Relaxed structures: Al4C3

Hydrostatic pressure was applied to Al4C3. The atoms and the lattice relaxed at each pressure.

Al4C3 (R-3m), relaxed in LDA (CP2K):
{"group": "R-3m", "cell": {"a": 3.296, "c": 24.679}, "sites": [["Al", "6c", 0, 0, 0.1301], ["Al", "6c", 0, 0, 0.2935], ["C", "3a", 0, 0, 0], ["C", "6c", 0, 0, 0.2167]]}

Al4C3 (R-3m), at 2 GPa, relaxed in PBEsol (VASP):
{"group": "R-3m", "cell": {"a": 3.326, "c": 24.883}, "sites": [["Al", "6c", 0, 0, 0.1299], ["Al", "6c", 0, 0, 0.2935], ["C", "3a", 0, 0, 0], ["C", "6c", 0, 0, 0.2166]]}

Al4C3 (R-3m), at 2 GPa, relaxed in LDA (CP2K):
{"group": "R-3m", "cell": {"a": 3.283, "c": 24.581}, "sites": [["Al", "6c", 0, 0, 0.1301], ["Al", "6c", 0, 0, 0.2936], ["C", "3a", 0, 0, 0], ["C", "6c", 0, 0, 0.2167]]}

Al4C3 (R-3m), at 4 GPa, relaxed in PBEsol (VASP):
{"group": "R-3m", "cell": {"a": 3.314, "c": 24.785}, "sites": [["Al", "6c", 0, 0, 0.1299], ["Al", "6c", 0, 0, 0.2935], ["C", "3a", 0, 0, 0], ["C", "6c", 0, 0, 0.2166]]}

Al4C3 (R-3m), at 4 GPa, relaxed in LDA (CP2K):
{"group": "R-3m", "cell": {"a": 3.272, "c": 24.487}, "sites": [["Al", "6c", 0, 0, 0.13], ["Al", "6c", 0, 0, 0.2936], ["C", "3a", 0, 0, 0], ["C", "6c", 0, 0, 0.2167]]}

Al4C3 (R-3m), at 8 GPa, relaxed in PBEsol (VASP):
{"group": "R-3m", "cell": {"a": 3.291, "c": 24.601}, "sites": [["Al", "6c", 0, 0, 0.1299], ["Al", "6c", 0, 0, 0.2936], ["C", "3a", 0, 0, 0], ["C", "6c", 0, 0, 0.2166]]}

Al4C3 (R-3m), at 8 GPa, relaxed in LDA (CP2K):
{"group": "R-3m", "cell": {"a": 3.25, "c": 24.31}, "sites": [["Al", "6c", 0, 0, 0.13], ["Al", "6c", 0, 0, 0.2936], ["C", "3a", 0, 0, 0], ["C", "6c", 0, 0, 0.2167]]}
